Computed properties of BiSbTe3 (C2)

The starting structure is that of Sb2Te3 (C2/c), with 1/2 of the Sb replaced by Bi in one ordered arrangement.

GPAW relaxed the cell in PBE, with GPAW's PBE PAW data sets, plane waves to 550 eV, Gaussian smearing of 0.02 eV. That geometry also served for the hybrid HSE06 (VASP). A copy was also relaxed with the machine-learned potential PET-OMAD-S.

Computing times, on virtual CPUs of a shared server
Method | k-points | One run
PBE (GPAW) | 4×4×4 | 4.1 min on 2 CPUs
r2SCAN (VASP) | 4×4×4 | not given
HSE06 (VASP) | 2×2×2 | not given
PET-OMAD-S | n/a | under 1 s on 1 CPU
One run is the wall time to compute the 10-atom cell from scratch, at fixed geometry with those k-points, plus any analysis of its bands, orbitals and charges, which differs between methods.

A machine-learned potential finds that this structure, once disturbed, distorts and gains at least 72 meV per atom. Spin-orbit coupling is left out of the properties listed below, though the crystal holds Bi and Te. In PBE, the conduction edge lies off the points of symmetry and was only roughly located, which at times puts the electron mass 10% or more off.

data_BiSbTe3
_symmetry_space_group_name_H-M 'C2'
_symmetry_Int_Tables_number 5
_cell_length_a 11.504
_cell_length_b 8.309
_cell_length_c 7.78
_cell_angle_alpha 90
_cell_angle_beta 106.47
_cell_angle_gamma 90
loop_
_atom_site_label
_atom_site_fract_x
_atom_site_fract_y
_atom_site_fract_z
Sb1 0.3279 0.1292 0.0466
Te1 0.1557 0.9686 0.1972
Te2 0.151 0.0513 0.7077
Te3 0 0.6068 0.5
Te4 0 0.387 0
Bi1 0.176 0.3541 0.4579

At 0 K, PET-OMAD-S finds almost no stiffness against one strain.

Property | Method and value
Band gap (eV) | PBE gives 0.35, HSE06 gives 0.68
Formation energy (eV/atom) | PBE gives −0.068, PET-OMAD-S gives −0.074
Volume per atom (Å³) | PBE gives 35.66, PET-OMAD-S gives 31.82
Harmonic-mean electron mass (m_e) | PBE gives 0.294

In PBE the gap is indirect; the valence edge is mainly Te p; the conduction edge is mainly Bi p, Sb p and Te p. Local-orbital LDA in the program SIESTA disagrees on the band gap, giving 0.00 eV. PBEsol in the program VASP disagrees on the band gap, giving 0.05 eV.

A sample of this composition has been made, with a cell that fits R-3m (Kumar et al., 2025).